Relaxed structures: Zn2SnGeO6

One point defect at a time was put into Zn2SnGeO6: Ge-on-Zn antisite (site 1 of 2); Ge-on-Zn antisite (site 2 of 2); Sn vacancy. The perfect cell has 40 atoms. Its lattice was held, and the atoms relaxed.

A neutral Ge-on-Zn antisite (site 1 of 2) in Zn2SnGeO6 (R3), 40-atom cell, relaxed in PBE:
{"group": "R3", "cell": {"a": 10.43, "c": 13.76}, "sites": [["Ge", "3a", 0, 0, 0.499], ["Ge", "3a", 0, 0, 0.7213], ["Ge", "9b", 0.1685, 0.3372, 0.834], ["O", "9b", 0.0004, 0.3165, 0.7631], ["O", "9b", 0.0173, 0.852, 0.4317], ["O", "9b", 0.0247, 0.1837, 0.9225], ["O", "9b", 0.0278, 0.6845, 0.9272], ["O", "9b", 0.1353, 0.669, 0.4322], ["O", "9b", 0.1503, 0.0082, 0.5927], ["O", "9b", 0.1607, 0.4762, 0.9245], ["O", "9b", 0.1628, 0.1459, 0.097], ["Sn", "3a", 0, 0, 0.995], ["Sn", "9b", 0.0046, 0.5012, 0.9977], ["Zn", "3a", 0, 0, 0.2128], ["Zn", "9b", 0.0002, 0.5026, 0.2172], ["Zn", "9b", 0.0012, 0.5024, 0.7213]]}

A neutral Ge-on-Zn antisite (site 2 of 2) in Zn2SnGeO6 (R3), 40-atom cell, relaxed in PBE:
{"group": "R3", "cell": {"a": 10.43, "c": 13.76}, "sites": [["Ge", "3a", 0, 0, 0.219], ["Ge", "3a", 0, 0, 0.4988], ["Ge", "9b", 0.0056, 0.5024, 0.5005], ["O", "9b", 0.0182, 0.8508, 0.4292], ["O", "9b", 0.0207, 0.353, 0.4309], ["O", "9b", 0.0228, 0.1803, 0.9248], ["O", "9b", 0.0245, 0.6848, 0.9248], ["O", "9b", 0.1475, 0.4617, 0.9268], ["O", "9b", 0.1482, 0.0077, 0.5905], ["O", "9b", 0.1504, 0.6672, 0.4302], ["O", "9b", 0.1668, 0.1484, 0.099], ["Sn", "3a", 0, 0, 0.9973], ["Sn", "9b", 0.167, 0.8305, 0.3312], ["Zn", "3a", 0, 0, 0.7182], ["Zn", "9b", 0.0002, 0.4983, 0.7207], ["Zn", "9b", 0.0012, 0.4996, 0.2173]]}
